WSn3Se8 (P-3m1)

This crystal was derived from MoSn3Se8 (P-3m1; itself made from SnSe2 by substitution) by replacing Mo by W.

Structure relaxed by rVV10 in a DFT program.

Computing times, on virtual CPUs of a shared Intel Xeon (Granite Rapids) server
Method | k-points | One run
rVV10 | 10×10×2 | 3 min on 1 CPU
r2SCAN+rVV10+SOC | 10×10×2 | 6.9 min on 4 CPUs
HSE06 | 6×6×1 | 1.7 min on 6 CPUs
One run is the wall time to compute the 12-atom cell from scratch, at fixed geometry with those k-points, plus any analysis of its bands, orbitals and charges, which differs between methods.

A machine-learned potential finds that this structure, once disturbed, distorts and gains at least 49 meV per atom. The density of states is a broadened average over interpolated bands, and can be 20% or more from the value at the Fermi level itself. The geometry comes from the rVV10 functional, which tends to make lattice constants too large, by up to about 3%.

data_WSn3Se8
_symmetry_space_group_name_H-M 'P-3m1'
_symmetry_Int_Tables_number 164
_cell_length_a 3.813
_cell_length_b 3.813
_cell_length_c 24.497
_cell_angle_alpha 90
_cell_angle_beta 90
_cell_angle_gamma 120
loop_
_atom_site_label
_atom_site_fract_x
_atom_site_fract_y
_atom_site_fract_z
Se1 0.6667 0.3333 0.1773
Se2 0.3333 0.6667 0.0604
Se3 0.6667 0.3333 0.4327
Se4 0.3333 0.6667 0.3119
W1 0 0 0
Sn1 0 0 0.2448
Sn2 0 0 0.5

Property | rVV10
Formation energy (eV/atom) | −0.216
Volume per atom (Å³) | 25.71
Density of states within 0.4 eV of E_F (states/eV per atom) | 0.31

It has no band gap in rVV10, and the states at the Fermi level are mainly W d and Se p.